Monoclinic K2GeSeTe from first principles

This crystal was modelled from K2SnSeTe (P21/m) by replacing Sn by Ge.

How was it computed?
The DFT code relaxed the cell in r2SCAN, with the DFT code's soft PAW datasets, plane waves to 500 eV, Gaussian smearing of 0.02 eV. A copy was also relaxed with the hybrid HSE06, PBEsol and the machine-learned potential PET-MAD-S 1.6.

Computing times, on virtual CPUs of a shared Intel Xeon server
Method | k-points | One run
r2SCAN | 3×6×3 | 2.4 min on 1 CPU
PBEsol | 3×6×3 | 80 s on 1 CPU
r2SCAN+rVV10 | 3×6×3 | 55 s on 1 CPU
HSE06 | 2×4×2 | 1.8 min on 2 CPUs
HISS | 2×4×2 | 2.2 min on 2 CPUs
PET-MAD-S 1.6 | n/a | 1.1 s on 1 CPU
One run is the wall time to compute the 10-atom cell from scratch, at fixed geometry with those k-points, plus any analysis of its bands, orbitals and charges, which differs between methods. Semilocal runs correct the energies, forces and stresses of HSE06 and HISS for a coarse k-mesh, and a single run's time leaves them out.

Spin-orbit coupling is left out of the properties listed below, though the crystal holds Te. The HSE06 k-mesh is coarse, which can put its gap about 0.05 eV off.

Where are the atoms?
{"space_group": "P21/m (No. 11)", "abc_angstrom": [8.871, 4.326, 9.711], "angles": [90, 102.01, 90], "sites": [["K", "2e", 0.1423, 0.75, 0.3922], ["K", "2e", 0.7053, 0.25, 0.0977], ["Se", "2e", 0.2309, 0.25, 0.6504], ["Ge", "2e", 0.4925, 0.25, 0.6217], ["Te", "2e", 0.3556, 0.25, 0.2013]]}

What does the calculation predict?
Property | r2SCAN | HSE06 | PBEsol | PET-MAD-S 1.6
Band gap (eV) | 1.02 | 1.26 | 0.84 | n/a
Formation energy (eV/atom) | −0.879 | −0.822 | −0.740 | −0.893
Volume per atom (Å³) | 36.45 | 36.84 | 35.09 | 35.91
Mean static permittivity | 10.9 | n/a | n/a | n/a
Bulk modulus (GPa) | n/a | n/a | 16 | n/a
Harmonic-mean electron mass (m_e) | 0.333 | n/a | 0.298 | n/a
Harmonic-mean hole mass (m_e) | 0.49 | n/a | 0.39 | n/a

In r2SCAN the gap is indirect.

What is known of its stability?
At 0 K, r2SCAN finds no imaginary vibration at the zone centre, though PET-MAD-S 1.6 finds almost no stiffness against one strain.